Relaxed structures: Ti7W6O30

In Ti7W6O30, every Ti atom was replaced by Zr, Nb or Hf. Each began in the structure of Ti7W6O30, and the atoms and the lattice relaxed within its symmetry.

Ti7W6O30 (P3), relaxed in r2SCAN (our DFT code) (doubtful: the result may have an error that comes from the set-up or the analysis):
{"group": "P3", "cell": {"a": 5.156, "c": 23.005}, "sites": [["O", "3d", 0.0002, 0.576, 0.4511], ["O", "3d", 0.0677, 0.7548, 0.0505], ["O", "3d", 0.079, 0.7618, 0.6544], ["O", "3d", 0.0871, 0.3564, 0.948], ["O", "3d", 0.0931, 0.3486, 0.3466], ["O", "3d", 0.3331, 0.0908, 0.5502], ["O", "3d", 0.3369, 0.0816, 0.1533], ["O", "3d", 0.3476, 0.0191, 0.7487], ["O", "3d", 0.3499, 0.3395, 0.2512], ["O", "3d", 0.3972, 0.3899, 0.8448], ["Ti", "1a", 0, 0, 0.3076], ["Ti", "1a", 0, 0, 0.7189], ["Ti", "1a", 0, 0, 0.9822], ["Ti", "1b", "1/3", "2/3", 0.0125], ["Ti", "1b", "1/3", "2/3", 0.2837], ["Ti", "1b", "1/3", "2/3", 0.6935], ["Ti", "1b", "1/3", "2/3", 0.8899], ["W", "1a", 0, 0, 0.1091], ["W", "1a", 0, 0, 0.593], ["W", "1b", "1/3", "2/3", 0.4085], ["W", "1c", "2/3", "1/3", 0.2001], ["W", "1c", "2/3", "1/3", 0.5007], ["W", "1c", "2/3", "1/3", 0.8043]]}

Ti7W6O30 (P3), relaxed in PBEsol (our DFT code) (doubtful: the result may have an error that comes from the set-up or the analysis):
{"group": "P3", "cell": {"a": 5.163, "c": 23.0}, "sites": [["O", "3d", 0, 0.5689, 0.4509], ["O", "3d", 0.0745, 0.7599, 0.0507], ["O", "3d", 0.0837, 0.7653, 0.6545], ["O", "3d", 0.0926, 0.3553, 0.948], ["O", "3d", 0.0967, 0.3469, 0.3465], ["O", "3d", 0.3333, 0.0976, 0.5503], ["O", "3d", 0.3369, 0.0865, 0.1536], ["O", "3d", 0.3479, 0.0201, 0.7485], ["O", "3d", 0.3513, 0.3408, 0.2513], ["O", "3d", 0.4015, 0.3955, 0.8446], ["Ti", "1a", 0, 0, 0.3066], ["Ti", "1a", 0, 0, 0.7186], ["Ti", "1a", 0, 0, 0.983], ["Ti", "1b", "1/3", "2/3", 0.0115], ["Ti", "1b", "1/3", "2/3", 0.2841], ["Ti", "1b", "1/3", "2/3", 0.6943], ["Ti", "1b", "1/3", "2/3", 0.8897], ["W", "1a", 0, 0, 0.1088], ["W", "1a", 0, 0, 0.5937], ["W", "1b", "1/3", "2/3", 0.4077], ["W", "1c", "2/3", "1/3", 0.2005], ["W", "1c", "2/3", "1/3", 0.5007], ["W", "1c", "2/3", "1/3", 0.8036]]}

Ti7W6O30 (P3), relaxed in LDA (VASP) (doubtful: the result may have an error that comes from the set-up or the analysis):
{"group": "P3", "cell": {"a": 5.116, "c": 22.885}, "sites": [["O", "3d", 0.0707, 0.7561, 0.0501], ["O", "3d", 0.079, 0.761, 0.6552], ["O", "3d", 0.0897, 0.3557, 0.9476], ["O", "3d", 0.092, 0.3471, 0.3463], ["O", "3d", 0.3338, 0.088, 0.5506], ["O", "3d", 0.3368, 0.0803, 0.1536], ["O", "3d", 0.3464, 0.3361, 0.2515], ["O", "3d", 0.3487, 0.0171, 0.7486], ["O", "3d", 0.3945, 0.3899, 0.8447], ["O", "3d", 0.4214, 0.4211, 0.451], ["Ti", "1a", 0, 0, 0.3055], ["Ti", "1a", 0, 0, 0.7185], ["Ti", "1a", 0, 0, 0.9828], ["Ti", "1b", "1/3", "2/3", 0.0109], ["Ti", "1b", "1/3", "2/3", 0.2846], ["Ti", "1b", "1/3", "2/3", 0.6955], ["Ti", "1b", "1/3", "2/3", 0.8895], ["W", "1a", 0, 0, 0.1084], ["W", "1a", 0, 0, 0.5943], ["W", "1b", "1/3", "2/3", 0.4072], ["W", "1c", "2/3", "1/3", 0.2009], ["W", "1c", "2/3", "1/3", 0.5007], ["W", "1c", "2/3", "1/3", 0.8035]]}

Ti7W6O30 (P3), relaxed in vdW-DF3-opt1 (Quantum ESPRESSO) (doubtful: the result may have an error that comes from the set-up or the analysis):
{"group": "P3", "cell": {"a": 5.137, "c": 23.023}, "sites": [["O", "3d", 0.0614, 0.7476, 0.05], ["O", "3d", 0.0726, 0.755, 0.6547], ["O", "3d", 0.0812, 0.3562, 0.9479], ["O", "3d", 0.0858, 0.3479, 0.3466], ["O", "3d", 0.3335, 0.0798, 0.5504], ["O", "3d", 0.3367, 0.0742, 0.1533], ["O", "3d", 0.3456, 0.3357, 0.2513], ["O", "3d", 0.3479, 0.0157, 0.7488], ["O", "3d", 0.3888, 0.3833, 0.845], ["O", "3d", 0.4128, 0.4125, 0.4511], ["Ti", "1a", 0, 0, 0.3067], ["Ti", "1a", 0, 0, 0.7187], ["Ti", "1a", 0, 0, 0.982], ["Ti", "1b", "1/3", "2/3", 0.0118], ["Ti", "1b", "1/3", "2/3", 0.2843], ["Ti", "1b", "1/3", "2/3", 0.6944], ["Ti", "1b", "1/3", "2/3", 0.8899], ["W", "1a", 0, 0, 0.1083], ["W", "1a", 0, 0, 0.5937], ["W", "1b", "1/3", "2/3", 0.4079], ["W", "1c", "2/3", "1/3", 0.2004], ["W", "1c", "2/3", "1/3", 0.5007], ["W", "1c", "2/3", "1/3", 0.8043]]}

Ti7W6O30 (P3), relaxed in r2SCAN+rVV10 (our DFT code) (doubtful: the result may have an error that comes from the set-up or the analysis):
{"group": "P3", "cell": {"a": 5.122, "c": 22.918}, "sites": [["O", "3d", 0.0001, 0.5859, 0.4512], ["O", "3d", 0.0604, 0.7478, 0.0503], ["O", "3d", 0.0725, 0.7557, 0.6542], ["O", "3d", 0.0802, 0.3568, 0.948], ["O", "3d", 0.0868, 0.349, 0.3468], ["O", "3d", 0.3332, 0.0808, 0.5502], ["O", "3d", 0.3368, 0.0754, 0.1532], ["O", "3d", 0.3465, 0.336, 0.2512], ["O", "3d", 0.3482, 0.0163, 0.7486], ["O", "3d", 0.3897, 0.3824, 0.8448], ["Ti", "1a", 0, 0, 0.3074], ["Ti", "1a", 0, 0, 0.7188], ["Ti", "1a", 0, 0, 0.9818], ["Ti", "1b", "1/3", "2/3", 0.0126], ["Ti", "1b", "1/3", "2/3", 0.284], ["Ti", "1b", "1/3", "2/3", 0.6937], ["Ti", "1b", "1/3", "2/3", 0.8899], ["W", "1a", 0, 0, 0.1088], ["W", "1a", 0, 0, 0.593], ["W", "1b", "1/3", "2/3", 0.4086], ["W", "1c", "2/3", "1/3", 0.2001], ["W", "1c", "2/3", "1/3", 0.5008], ["W", "1c", "2/3", "1/3", 0.8046]]}

Ti7W6O30 (P3), relaxed in HSE06 (our DFT code) (doubtful: the result may have an error that comes from the set-up or the analysis):
{"group": "P3", "cell": {"a": 5.167, "c": 23.032}, "sites": [["O", "3d", 0.0005, 0.5615, 0.4509], ["O", "3d", 0.0767, 0.7641, 0.0499], ["O", "3d", 0.0871, 0.7696, 0.6552], ["O", "3d", 0.0971, 0.3564, 0.9478], ["O", "3d", 0.1013, 0.3485, 0.346], ["O", "3d", 0.3328, 0.105, 0.5506], ["O", "3d", 0.3372, 0.0912, 0.1532], ["O", "3d", 0.3469, 0.0225, 0.749], ["O", "3d", 0.3527, 0.3434, 0.2512], ["O", "3d", 0.406, 0.3987, 0.8448], ["Ti", "1a", 0, 0, 0.3079], ["Ti", "1a", 0, 0, 0.7191], ["Ti", "1a", 0, 0, 0.9826], ["Ti", "1b", "1/3", "2/3", 0.0123], ["Ti", "1b", "1/3", "2/3", 0.2832], ["Ti", "1b", "1/3", "2/3", 0.6933], ["Ti", "1b", "1/3", "2/3", 0.8901], ["W", "1a", 0, 0, 0.1093], ["W", "1a", 0, 0, 0.5931], ["W", "1b", "1/3", "2/3", 0.4086], ["W", "1c", "2/3", "1/3", 0.1999], ["W", "1c", "2/3", "1/3", 0.5008], ["W", "1c", "2/3", "1/3", 0.8043]]}

Ti7W6O30 (P3), relaxed in BLYP (SIESTA) (doubtful: the result may have an error that comes from the set-up or the analysis):
{"group": "P3", "cell": {"a": 5.272, "c": 23.447}, "sites": [["O", "3d", 0.0002, 0.5663, 0.4511], ["O", "3d", 0.074, 0.7593, 0.051], ["O", "3d", 0.0853, 0.7665, 0.6538], ["O", "3d", 0.0916, 0.3555, 0.9481], ["O", "3d", 0.0985, 0.3477, 0.3469], ["O", "3d", 0.333, 0.1005, 0.55], ["O", "3d", 0.3362, 0.0873, 0.1534], ["O", "3d", 0.345, 0.0233, 0.7488], ["O", "3d", 0.3563, 0.3476, 0.2509], ["O", "3d", 0.406, 0.4, 0.8449], ["Ti", "1a", 0, 0, 0.3097], ["Ti", "1a", 0, 0, 0.72], ["Ti", "1a", 0, 0, 0.9811], ["Ti", "1b", "1/3", "2/3", 0.0135], ["Ti", "1b", "1/3", "2/3", 0.2822], ["Ti", "1b", "1/3", "2/3", 0.6915], ["Ti", "1b", "1/3", "2/3", 0.8898], ["W", "1a", 0, 0, 0.1088], ["W", "1a", 0, 0, 0.593], ["W", "1b", "1/3", "2/3", 0.4087], ["W", "1c", "2/3", "1/3", 0.1998], ["W", "1c", "2/3", "1/3", 0.5009], ["W", "1c", "2/3", "1/3", 0.8041]]}

Zr7W6O30 (P3), relaxed in PBEsol (our DFT code) (doubtful: the result may have an error that comes from the set-up or the analysis):
{"group": "P3", "cell": {"a": 5.448, "c": 23.192}, "sites": [["O", "3d", 0.0015, 0.5296, 0.4526], ["O", "3d", 0.0801, 0.7793, 0.057], ["O", "3d", 0.093, 0.7884, 0.6489], ["O", "3d", 0.0974, 0.3656, 0.9487], ["O", "3d", 0.1234, 0.3595, 0.3507], ["O", "3d", 0.3317, 0.1363, 0.5469], ["O", "3d", 0.3376, 0.1034, 0.1567], ["O", "3d", 0.3622, 0.3297, 0.2531], ["O", "3d", 0.3704, 0.0288, 0.7452], ["O", "3d", 0.4037, 0.3787, 0.8397], ["W", "1a", 0, 0, 0.1161], ["W", "1a", 0, 0, 0.587], ["W", "1b", "1/3", "2/3", 0.4123], ["W", "1c", "2/3", "1/3", 0.2007], ["W", "1c", "2/3", "1/3", 0.4996], ["W", "1c", "2/3", "1/3", 0.7994], ["Zr", "1a", 0, 0, 0.3081], ["Zr", "1a", 0, 0, 0.7171], ["Zr", "1a", 0, 0, 0.9856], ["Zr", "1b", "1/3", "2/3", 0.0174], ["Zr", "1b", "1/3", "2/3", 0.2831], ["Zr", "1b", "1/3", "2/3", 0.69], ["Zr", "1b", "1/3", "2/3", 0.8853]]}

Zr7W6O30 (P3), relaxed in vdW-DF3-opt1 (Quantum ESPRESSO) (doubtful: the result may have an error that comes from the set-up or the analysis):
{"group": "P3", "cell": {"a": 5.444, "c": 23.173}, "sites": [["O", "3d", 0.001, 0.5418, 0.4525], ["O", "3d", 0.0671, 0.768, 0.0559], ["O", "3d", 0.0819, 0.779, 0.65], ["O", "3d", 0.0883, 0.3672, 0.9484], ["O", "3d", 0.114, 0.3608, 0.3501], ["O", "3d", 0.3322, 0.124, 0.5475], ["O", "3d", 0.3374, 0.0934, 0.1561], ["O", "3d", 0.3584, 0.3262, 0.2526], ["O", "3d", 0.3711, 0.0258, 0.746], ["O", "3d", 0.3935, 0.3677, 0.8404], ["W", "1a", 0, 0, 0.1154], ["W", "1a", 0, 0, 0.5878], ["W", "1b", "1/3", "2/3", 0.4119], ["W", "1c", "2/3", "1/3", 0.2002], ["W", "1c", "2/3", "1/3", 0.4998], ["W", "1c", "2/3", "1/3", 0.8003], ["Zr", "1a", 0, 0, 0.3081], ["Zr", "1a", 0, 0, 0.7187], ["Zr", "1a", 0, 0, 0.984], ["Zr", "1b", "1/3", "2/3", 0.0177], ["Zr", "1b", "1/3", "2/3", 0.2821], ["Zr", "1b", "1/3", "2/3", 0.6902], ["Zr", "1b", "1/3", "2/3", 0.8852]]}

Zr7W6O30 (P3), relaxed in r2SCAN+rVV10 (our DFT code) (doubtful: the result may have an error that comes from the set-up or the analysis):
{"group": "P3", "cell": {"a": 5.432, "c": 23.053}, "sites": [["O", "3d", 0.0017, 0.5416, 0.4527], ["O", "3d", 0.0657, 0.7677, 0.0563], ["O", "3d", 0.081, 0.7793, 0.6494], ["O", "3d", 0.0869, 0.3679, 0.9484], ["O", "3d", 0.1144, 0.3619, 0.3505], ["O", "3d", 0.3316, 0.1241, 0.5472], ["O", "3d", 0.3374, 0.0933, 0.1561], ["O", "3d", 0.3594, 0.3263, 0.2525], ["O", "3d", 0.372, 0.0261, 0.7459], ["O", "3d", 0.3935, 0.3654, 0.8402], ["W", "1a", 0, 0, 0.116], ["W", "1a", 0, 0, 0.587], ["W", "1b", "1/3", "2/3", 0.4127], ["W", "1c", "2/3", "1/3", 0.1998], ["W", "1c", "2/3", "1/3", 0.4998], ["W", "1c", "2/3", "1/3", 0.8005], ["Zr", "1a", 0, 0, 0.3089], ["Zr", "1a", 0, 0, 0.7188], ["Zr", "1a", 0, 0, 0.9838], ["Zr", "1b", "1/3", "2/3", 0.0186], ["Zr", "1b", "1/3", "2/3", 0.282], ["Zr", "1b", "1/3", "2/3", 0.6892], ["Zr", "1b", "1/3", "2/3", 0.8851]]}

Zr7W6O30 (P3), relaxed in HSE06 (our DFT code) (doubtful: the result may have an error that comes from the set-up or the analysis):
{"group": "P3", "cell": {"a": 5.45, "c": 23.189}, "sites": [["O", "3d", 0.0023, 0.5272, 0.4527], ["O", "3d", 0.0818, 0.7823, 0.0571], ["O", "3d", 0.0953, 0.7916, 0.6485], ["O", "3d", 0.0997, 0.3662, 0.949], ["O", "3d", 0.1263, 0.3607, 0.3508], ["O", "3d", 0.331, 0.1388, 0.5467], ["O", "3d", 0.3378, 0.1055, 0.1567], ["O", "3d", 0.3636, 0.3316, 0.2531], ["O", "3d", 0.3696, 0.0297, 0.7451], ["O", "3d", 0.4072, 0.3809, 0.8394], ["W", "1a", 0, 0, 0.1167], ["W", "1a", 0, 0, 0.5861], ["W", "1b", "1/3", "2/3", 0.4132], ["W", "1c", "2/3", "1/3", 0.2005], ["W", "1c", "2/3", "1/3", 0.4996], ["W", "1c", "2/3", "1/3", 0.7996], ["Zr", "1a", 0, 0, 0.3093], ["Zr", "1a", 0, 0, 0.7168], ["Zr", "1a", 0, 0, 0.9856], ["Zr", "1b", "1/3", "2/3", 0.0181], ["Zr", "1b", "1/3", "2/3", 0.2832], ["Zr", "1b", "1/3", "2/3", 0.6889], ["Zr", "1b", "1/3", "2/3", 0.8857]]}

Zr7W6O30 (P3), relaxed in BLYP (SIESTA) (doubtful: the result may have an error that comes from the set-up or the analysis):
{"group": "P3", "cell": {"a": 5.552, "c": 23.657}, "sites": [["O", "3d", 0.0019, 0.5304, 0.4528], ["O", "3d", 0.0781, 0.7778, 0.0572], ["O", "3d", 0.0944, 0.7894, 0.6479], ["O", "3d", 0.0969, 0.3654, 0.949], ["O", "3d", 0.1236, 0.3599, 0.3512], ["O", "3d", 0.3314, 0.1358, 0.5464], ["O", "3d", 0.3369, 0.1025, 0.1567], ["O", "3d", 0.365, 0.3353, 0.2528], ["O", "3d", 0.367, 0.0306, 0.7453], ["O", "3d", 0.4089, 0.3849, 0.8397], ["W", "1a", 0, 0, 0.1164], ["W", "1a", 0, 0, 0.586], ["W", "1b", "1/3", "2/3", 0.4132], ["W", "1c", "2/3", "1/3", 0.2004], ["W", "1c", "2/3", "1/3", 0.4996], ["W", "1c", "2/3", "1/3", 0.7995], ["Zr", "1a", 0, 0, 0.3108], ["Zr", "1a", 0, 0, 0.7173], ["Zr", "1a", 0, 0, 0.9846], ["Zr", "1b", "1/3", "2/3", 0.0191], ["Zr", "1b", "1/3", "2/3", 0.2825], ["Zr", "1b", "1/3", "2/3", 0.6877], ["Zr", "1b", "1/3", "2/3", 0.8859]]}

Nb7W6O30 (P3), unstable to distortion according to a learned potential, relaxed in PBEsol (our DFT code) (doubtful: two programs disagree under PBEsol):
{"group": "P3", "cell": {"a": 5.312, "c": 23.159}, "sites": [["Nb", "1a", 0, 0, 0.3043], ["Nb", "1a", 0, 0, 0.7054], ["Nb", "1a", 0, 0, 0.9916], ["Nb", "1b", "1/3", "2/3", 0.0121], ["Nb", "1b", "1/3", "2/3", 0.293], ["Nb", "1b", "1/3", "2/3", 0.6954], ["Nb", "1b", "1/3", "2/3", 0.8844], ["O", "3d", 0.0833, 0.7585, 0.0564], ["O", "3d", 0.0865, 0.3325, 0.3517], ["O", "3d", 0.0868, 0.7528, 0.6476], ["O", "3d", 0.0932, 0.3456, 0.9486], ["O", "3d", 0.334, 0.1145, 0.5477], ["O", "3d", 0.3378, 0.0975, 0.1568], ["O", "3d", 0.3522, 0.0191, 0.744], ["O", "3d", 0.3538, 0.3362, 0.2552], ["O", "3d", 0.4227, 0.4149, 0.8416], ["O", "3d", 0.4482, 0.4476, 0.4515], ["W", "1a", 0, 0, 0.1139], ["W", "1a", 0, 0, 0.5898], ["W", "1b", "1/3", "2/3", 0.4093], ["W", "1c", "2/3", "1/3", 0.2004], ["W", "1c", "2/3", "1/3", 0.4996], ["W", "1c", "2/3", "1/3", 0.7977]]}

Nb7W6O30 (P3), unstable to distortion according to a learned potential, relaxed in vdW-DF3-opt1 (Quantum ESPRESSO) (doubtful: the result may have an error that comes from the set-up or the analysis):
{"group": "P3", "cell": {"a": 5.288, "c": 23.106}, "sites": [["Nb", "1a", 0, 0, 0.3047], ["Nb", "1a", 0, 0, 0.7057], ["Nb", "1a", 0, 0, 0.9915], ["Nb", "1b", "1/3", "2/3", 0.0136], ["Nb", "1b", "1/3", "2/3", 0.2927], ["Nb", "1b", "1/3", "2/3", 0.6946], ["Nb", "1b", "1/3", "2/3", 0.8845], ["O", "3d", 0.0595, 0.7342, 0.056], ["O", "3d", 0.0694, 0.7361, 0.6477], ["O", "3d", 0.0694, 0.3325, 0.3514], ["O", "3d", 0.0802, 0.3491, 0.9497], ["O", "3d", 0.3344, 0.0947, 0.5476], ["O", "3d", 0.3375, 0.0804, 0.1562], ["O", "3d", 0.3504, 0.333, 0.2544], ["O", "3d", 0.3522, 0.0156, 0.7449], ["O", "3d", 0.408, 0.401, 0.8424], ["O", "3d", 0.4282, 0.427, 0.4512], ["W", "1a", 0, 0, 0.1128], ["W", "1a", 0, 0, 0.5898], ["W", "1b", "1/3", "2/3", 0.409], ["W", "1c", "2/3", "1/3", 0.1996], ["W", "1c", "2/3", "1/3", 0.4994], ["W", "1c", "2/3", "1/3", 0.798]]}

Nb7W6O30 (P3), unstable to distortion according to a learned potential, relaxed in r2SCAN+rVV10 (our DFT code) (doubtful: the result may have an error that comes from the set-up or the analysis):
{"group": "P3", "cell": {"a": 5.302, "c": 22.814}, "sites": [["Nb", "1a", 0, 0, 0.3047], ["Nb", "1a", 0, 0, 0.7039], ["Nb", "1a", 0, 0, 0.9937], ["Nb", "1b", "1/3", "2/3", 0.0161], ["Nb", "1b", "1/3", "2/3", 0.2933], ["Nb", "1b", "1/3", "2/3", 0.6943], ["Nb", "1b", "1/3", "2/3", 0.8839], ["O", "3d", 0.0534, 0.7251, 0.057], ["O", "3d", 0.068, 0.3292, 0.3513], ["O", "3d", 0.0714, 0.7353, 0.647], ["O", "3d", 0.0895, 0.3528, 0.9512], ["O", "3d", 0.3348, 0.0984, 0.5472], ["O", "3d", 0.339, 0.0808, 0.1562], ["O", "3d", 0.352, 0.3343, 0.2546], ["O", "3d", 0.3535, 0.0166, 0.7439], ["O", "3d", 0.4125, 0.4041, 0.8421], ["O", "3d", 0.4317, 0.4302, 0.4508], ["W", "1a", 0, 0, 0.1129], ["W", "1a", 0, 0, 0.5889], ["W", "1b", "1/3", "2/3", 0.409], ["W", "1c", "2/3", "1/3", 0.1987], ["W", "1c", "2/3", "1/3", 0.499], ["W", "1c", "2/3", "1/3", 0.7976]]}

Nb7W6O30 (P3), unstable to distortion according to a learned potential, relaxed in HSE06 (our DFT code) (doubtful: the result may have an error that comes from the set-up or the analysis):
{"group": "P3", "cell": {"a": 5.346, "c": 22.849}, "sites": [["Nb", "1a", 0, 0, 0.3038], ["Nb", "1a", 0, 0, 0.7015], ["Nb", "1a", 0, 0, 0.9964], ["Nb", "1b", "1/3", "2/3", 0.0145], ["Nb", "1b", "1/3", "2/3", 0.295], ["Nb", "1b", "1/3", "2/3", 0.6967], ["Nb", "1b", "1/3", "2/3", 0.883], ["O", "3d", 0.0716, 0.7404, 0.057], ["O", "3d", 0.0829, 0.3267, 0.351], ["O", "3d", 0.0916, 0.753, 0.6475], ["O", "3d", 0.1155, 0.3535, 0.9513], ["O", "3d", 0.3352, 0.1211, 0.5472], ["O", "3d", 0.3411, 0.0983, 0.1566], ["O", "3d", 0.351, 0.334, 0.2562], ["O", "3d", 0.3551, 0.0154, 0.7424], ["O", "3d", 0.4309, 0.4225, 0.8414], ["O", "3d", 0.4533, 0.4516, 0.4506], ["W", "1a", 0, 0, 0.1126], ["W", "1a", 0, 0, 0.5892], ["W", "1b", "1/3", "2/3", 0.4091], ["W", "1c", "2/3", "1/3", 0.1987], ["W", "1c", "2/3", "1/3", 0.4992], ["W", "1c", "2/3", "1/3", 0.7969]]}

Nb7W6O30 (P3), unstable to distortion according to a learned potential, relaxed in BLYP (SIESTA) (doubtful: the result may have an error that comes from the set-up or the analysis):
{"group": "P3", "cell": {"a": 5.43, "c": 23.856}, "sites": [["Nb", "1a", 0, 0, 0.3069], ["Nb", "1a", 0, 0, 0.7147], ["Nb", "1a", 0, 0, 0.9884], ["Nb", "1b", "1/3", "2/3", 0.015], ["Nb", "1b", "1/3", "2/3", 0.2839], ["Nb", "1b", "1/3", "2/3", 0.6924], ["Nb", "1b", "1/3", "2/3", 0.8841], ["O", "3d", 0.0005, 0.5416, 0.4516], ["O", "3d", 0.0813, 0.7623, 0.0551], ["O", "3d", 0.0941, 0.3498, 0.9501], ["O", "3d", 0.0948, 0.7787, 0.6502], ["O", "3d", 0.1118, 0.3508, 0.3488], ["O", "3d", 0.3328, 0.1252, 0.5474], ["O", "3d", 0.3373, 0.0951, 0.1557], ["O", "3d", 0.3445, 0.3327, 0.2534], ["O", "3d", 0.3463, 0.0116, 0.7457], ["O", "3d", 0.422, 0.4142, 0.843], ["W", "1a", 0, 0, 0.1146], ["W", "1a", 0, 0, 0.5873], ["W", "1b", "1/3", "2/3", 0.4118], ["W", "1c", "2/3", "1/3", 0.1981], ["W", "1c", "2/3", "1/3", 0.4996], ["W", "1c", "2/3", "1/3", 0.8003]]}

Hf7W6O30 (P3), relaxed in PBEsol (our DFT code) (doubtful: the result may have an error that comes from the set-up or the analysis):
{"group": "P3", "cell": {"a": 5.418, "c": 23.218}, "sites": [["Hf", "1a", 0, 0, 0.3068], ["Hf", "1a", 0, 0, 0.7162], ["Hf", "1a", 0, 0, 0.9859], ["Hf", "1b", "1/3", "2/3", 0.0166], ["Hf", "1b", "1/3", "2/3", 0.2839], ["Hf", "1b", "1/3", "2/3", 0.6916], ["Hf", "1b", "1/3", "2/3", 0.886], ["O", "3d", 0.0015, 0.5317, 0.4523], ["O", "3d", 0.0786, 0.7768, 0.0562], ["O", "3d", 0.0927, 0.7864, 0.6497], ["O", "3d", 0.0965, 0.3644, 0.9486], ["O", "3d", 0.1207, 0.3584, 0.35], ["O", "3d", 0.3318, 0.1345, 0.5472], ["O", "3d", 0.3376, 0.1015, 0.1563], ["O", "3d", 0.3584, 0.3285, 0.2528], ["O", "3d", 0.3677, 0.0261, 0.7458], ["O", "3d", 0.404, 0.3807, 0.8404], ["W", "1a", 0, 0, 0.1156], ["W", "1a", 0, 0, 0.5875], ["W", "1b", "1/3", "2/3", 0.4119], ["W", "1c", "2/3", "1/3", 0.2004], ["W", "1c", "2/3", "1/3", 0.4997], ["W", "1c", "2/3", "1/3", 0.8001]]}

Hf7W6O30 (P3), relaxed in LDA (VASP) (doubtful: the result may have an error that comes from the set-up or the analysis):
{"group": "P3", "cell": {"a": 5.375, "c": 23.062}, "sites": [["Hf", "1a", 0, 0, 0.3059], ["Hf", "1a", 0, 0, 0.7172], ["Hf", "1a", 0, 0, 0.9854], ["Hf", "1b", "1/3", "2/3", 0.0158], ["Hf", "1b", "1/3", "2/3", 0.2835], ["Hf", "1b", "1/3", "2/3", 0.6928], ["Hf", "1b", "1/3", "2/3", 0.8858], ["O", "3d", 0.0007, 0.5374, 0.4521], ["O", "3d", 0.0757, 0.7741, 0.0552], ["O", "3d", 0.0884, 0.7826, 0.6511], ["O", "3d", 0.0966, 0.3651, 0.9483], ["O", "3d", 0.1171, 0.3587, 0.349], ["O", "3d", 0.3325, 0.1285, 0.5479], ["O", "3d", 0.3376, 0.0971, 0.1561], ["O", "3d", 0.3544, 0.3255, 0.2527], ["O", "3d", 0.3678, 0.0238, 0.7463], ["O", "3d", 0.3986, 0.3771, 0.8407], ["W", "1a", 0, 0, 0.1149], ["W", "1a", 0, 0, 0.5888], ["W", "1b", "1/3", "2/3", 0.411], ["W", "1c", "2/3", "1/3", 0.2006], ["W", "1c", "2/3", "1/3", 0.4999], ["W", "1c", "2/3", "1/3", 0.8003]]}

Hf7W6O30 (P3), relaxed in vdW-DF3-opt1 (Quantum ESPRESSO) (doubtful: the result may have an error that comes from the set-up or the analysis):
{"group": "P3", "cell": {"a": 5.401, "c": 23.19}, "sites": [["Hf", "1a", 0, 0, 0.3066], ["Hf", "1a", 0, 0, 0.7173], ["Hf", "1a", 0, 0, 0.9848], ["Hf", "1b", "1/3", "2/3", 0.0165], ["Hf", "1b", "1/3", "2/3", 0.2834], ["Hf", "1b", "1/3", "2/3", 0.6922], ["Hf", "1b", "1/3", "2/3", 0.8861], ["O", "3d", 0.0009, 0.5469, 0.4522], ["O", "3d", 0.0652, 0.7649, 0.0549], ["O", "3d", 0.081, 0.7759, 0.6509], ["O", "3d", 0.0879, 0.366, 0.9485], ["O", "3d", 0.1099, 0.3594, 0.3493], ["O", "3d", 0.3323, 0.119, 0.5478], ["O", "3d", 0.3374, 0.0909, 0.1557], ["O", "3d", 0.3534, 0.3247, 0.2524], ["O", "3d", 0.3675, 0.0223, 0.7466], ["O", "3d", 0.394, 0.371, 0.8411], ["W", "1a", 0, 0, 0.1147], ["W", "1a", 0, 0, 0.5885], ["W", "1b", "1/3", "2/3", 0.4114], ["W", "1c", "2/3", "1/3", 0.2], ["W", "1c", "2/3", "1/3", 0.4999], ["W", "1c", "2/3", "1/3", 0.8011]]}

Hf7W6O30 (P3), relaxed in r2SCAN+rVV10 (our DFT code) (doubtful: the result may have an error that comes from the set-up or the analysis):
{"group": "P3", "cell": {"a": 5.394, "c": 23.089}, "sites": [["Hf", "1a", 0, 0, 0.3075], ["Hf", "1a", 0, 0, 0.7174], ["Hf", "1a", 0, 0, 0.9845], ["Hf", "1b", "1/3", "2/3", 0.0175], ["Hf", "1b", "1/3", "2/3", 0.2831], ["Hf", "1b", "1/3", "2/3", 0.691], ["Hf", "1b", "1/3", "2/3", 0.8859], ["O", "3d", 0.0016, 0.5458, 0.4524], ["O", "3d", 0.065, 0.7655, 0.0555], ["O", "3d", 0.0812, 0.777, 0.6501], ["O", "3d", 0.0869, 0.3663, 0.9485], ["O", "3d", 0.1112, 0.3603, 0.3499], ["O", "3d", 0.3317, 0.1202, 0.5474], ["O", "3d", 0.3374, 0.0915, 0.1558], ["O", "3d", 0.3551, 0.3254, 0.2524], ["O", "3d", 0.3685, 0.0234, 0.7464], ["O", "3d", 0.3947, 0.3692, 0.8408], ["W", "1a", 0, 0, 0.1155], ["W", "1a", 0, 0, 0.5875], ["W", "1b", "1/3", "2/3", 0.4122], ["W", "1c", "2/3", "1/3", 0.1997], ["W", "1c", "2/3", "1/3", 0.4998], ["W", "1c", "2/3", "1/3", 0.8012]]}

Hf7W6O30 (P3), relaxed in HSE06 (our DFT code) (doubtful: the result may have an error that comes from the set-up or the analysis):
{"group": "P3", "cell": {"a": 5.427, "c": 23.209}, "sites": [["Hf", "1a", 0, 0, 0.3079], ["Hf", "1a", 0, 0, 0.7159], ["Hf", "1a", 0, 0, 0.986], ["Hf", "1b", "1/3", "2/3", 0.0174], ["Hf", "1b", "1/3", "2/3", 0.284], ["Hf", "1b", "1/3", "2/3", 0.6905], ["Hf", "1b", "1/3", "2/3", 0.8862], ["O", "3d", 0.0023, 0.5292, 0.4525], ["O", "3d", 0.0801, 0.7799, 0.0565], ["O", "3d", 0.0946, 0.7897, 0.6491], ["O", "3d", 0.0986, 0.3654, 0.9489], ["O", "3d", 0.1239, 0.36, 0.3503], ["O", "3d", 0.3311, 0.1376, 0.5468], ["O", "3d", 0.3377, 0.1038, 0.1564], ["O", "3d", 0.3598, 0.3296, 0.2529], ["O", "3d", 0.3679, 0.027, 0.7455], ["O", "3d", 0.4075, 0.3824, 0.8399], ["W", "1a", 0, 0, 0.1164], ["W", "1a", 0, 0, 0.5865], ["W", "1b", "1/3", "2/3", 0.4128], ["W", "1c", "2/3", "1/3", 0.2002], ["W", "1c", "2/3", "1/3", 0.4996], ["W", "1c", "2/3", "1/3", 0.8001]]}
